Orthorhombic CaRhSe3 from first principles

CaRhSe3 was derived from CaIrO3 (Cmcm) by replacing Ir by Rh, then replacing O by Se.

How was it computed?
VASP relaxed the cell in r2SCAN, with PBE PAW potentials (Ca_sv, Se, Rh_pv), a 520 eV cutoff, Gaussian smearing of 0.1 eV. A copy was also relaxed with PBEsol (VASP) and the machine-learned potential SevenNet-l3i5.

Computing times, on virtual CPUs of a shared AMD EPYC server
Method | k-points | One run
r2SCAN (VASP) | 9×9×4 | not given
r2SCAN (GPAW) | 9×9×4 | 24 min on 8 CPUs
PBEsol (VASP) | 9×9×4 | not given
OFR2 (VASP) | 9×9×4 | not given
HSE06 (VASP) | 5×5×2 | not given
SevenNet-l3i5 | n/a | under 1 s on 1 CPU
One run is the wall time to compute the 10-atom cell from scratch, at fixed geometry with those k-points, plus any analysis of its bands, orbitals and charges, which differs between methods.

The density of states is a broadened average over interpolated bands, and can be 20% or more from the value at the Fermi level itself.

Where are the atoms?
The crystal is orthorhombic, Cmcm (No. 63), with a = 3.777 Å, b = 11.671 Å, c = 9.528 Å. Its sites are Se 4c (0, 0.0654, 1/4), 8f (0, 0.3595, 0.029); Ca 4c (0, 0.2244, 3/4); Rh 4a (0, 0, 0).

What is known of its stability?
At 0 K, SevenNet-l3i5 finds it unstable, with imaginary vibration in a supercell of 40 atoms (down to 30i cm⁻¹).

What does the calculation predict?
Formation energy (eV/atom): r2SCAN gives −1.032, PBEsol gives −0.936, SevenNet-l3i5 gives −0.877
Volume per atom (Å³): r2SCAN gives 21.00, PBEsol gives 20.16, SevenNet-l3i5 gives 21.69
Bulk modulus (GPa): SevenNet-l3i5 gives 57
Density of states at E_F (states/eV per atom): r2SCAN gives 0.50, PBEsol gives 0.46

It has no band gap in r2SCAN, and the states at the Fermi level are mainly Se p and Rh d.